Crystal record: NiZnSiO4 (Pnma)

The starting structure is that of MgFeSiO4 (Pnma), with Fe replaced by Ni, and Mg replaced by Zn.

VASP relaxed the atoms and the lattice in PBE+U, with PBE PAW potentials (O, Si, Ni_pv, Zn), a 520 eV cutoff, Gaussian smearing of 0.05 eV, U = 6.2 eV on Ni d and 2×4×5 k-points along the computed cell's own vectors. r2SCAN was run once at that geometry, with no U, from the same starting spins. The spins are collinear and spin–orbit coupling is left out, so no moment has an orbital part. An atom's moment is the part within a sphere round it, so the atoms' moments needn't add up to the cell's. In a test, such moments on V to Ni lay typically 0.2 to 0.4 μB from measured ordered moments. In a test, a search of spin orders like the one below ended with antiparallel spins for three in four known antiferromagnets, and with parallel ones for seven in eight ferromagnets.

Computing times, on virtual CPUs of a shared server
Method | k-points | Work | Runs | Total CPU time
PBE+U (VASP) | 2×4×5 | 1 cell of 28 atoms, relaxed | 6 | 3 h
r2SCAN (VASP) | 2×4×5 | 1 cell of 28 atoms, fixed geometry | 1 | 74 min
A total includes any relaxation, mostly from another method's geometry, and further runs for band edges, spin states, other properties or references, whose cells and meshes can differ.

The PBE+U formation energy is against the pure elements, each relaxed by the same method but with no U on Ni. It includes the fitted corrections of Wang et al. (2021) that the Materials Project uses: −0.687 eV for each O and −2.541 eV for each Ni. In a test on known compounds, such values lay typically 0.05 eV per atom from measured enthalpies, and over 0.18 in one case of ten. It doesn't show whether the crystal is stable against other compounds.

The crystal is orthorhombic (Pnma). Its 28-atom cell in extended XYZ format, in Å:
28
Lattice="10.3068 0 0 0 6.0339 0 0 0 4.8228" pbc="T T T"
O 6.147 1.508 3.532
O 0.993 1.508 3.702
O 4.16 4.525 1.29
O 9.314 4.525 1.121
O 9.76 1.508 1.399
O 4.606 1.508 1.013
O 0.547 4.525 3.424
O 5.7 4.525 3.81
O 6.862 0.195 1.07
O 1.708 2.822 1.341
O 3.445 3.212 3.753
O 8.598 5.839 3.481
O 3.445 5.839 3.753
O 8.598 3.212 3.481
O 6.862 2.822 1.07
O 1.708 0.195 1.341
Si 6.147 1.508 0.347
Si 0.993 1.508 2.064
Si 4.16 4.525 4.476
Si 9.313 4.525 2.758
Ni 2.328 4.525 2.383
Ni 7.481 4.525 0.028
Ni 7.979 1.508 2.44
Ni 2.826 1.508 4.794
Zn 5.153 0 2.411
Zn 0 3.017 0
Zn 5.153 3.017 2.411
Zn 0 0 0

Spin moments in μB, in the same order of atoms:
PBE+U: 0.02 −0.02 0.02 −0.02 0.02 −0.02 0.02 −0.02 0.00 0.00 0.00 0.00 0.00 0.00 0.00 0.00 0.00 0.00 0.00 0.00 1.81 −1.81 1.81 −1.81 0.00 0.00 0.00 0.00
r2SCAN: 0.04 −0.04 0.04 −0.04 0.03 −0.03 0.03 −0.03 0.00 0.00 0.00 0.00 0.00 0.00 0.00 0.00 0.00 0.00 0.00 0.00 1.70 −1.70 1.70 −1.70 0.00 0.00 0.00 0.00

Net spin moment of the 28-atom cell: PBE+U gives 0.00 μB, r2SCAN gives 0.00 μB
Formation energy: PBE+U gives −2.233 eV/atom
Volume: PBE+U gives 10.71 Å³ per atom

In PBE+U the state given has antiparallel spins that cancel, and a gap at the computed k-points. Its spins started with sizes of 3 μB on Ni. The crystal was first relaxed from a start with parallel spins, and two other patterns of signs were then tried at that geometry. The lower lay 5 meV per atom of Ni below the first state, so it was relaxed in its turn and is the one given. The first had parallel spins, with a net moment of 8.00 μB for this cell. So small a difference leaves the true order open. The relaxation kept the symmetry of the atoms and their starting spins. Any distortions of under 0.02 Å were then averaged out.